Relaxed structures: Mn2STe

In Mn2STe, every S atom was replaced by O or Se. Each began in the structure of Mn2STe, and the atoms and the lattice relaxed within its symmetry.

Mn2SeTe (R-3m), held on the lattice of Mn2STe, spin-polarized, relaxed in PBEsol (VASP):
{"group": "R-3m", "cell": {"a": 3.718, "c": 18.048}, "sites": [["Mn", "6c", 0, 0, 0.2369], ["Se", "3b", 0, 0, 0.5], ["Te", "3a", 0, 0, 0]]}
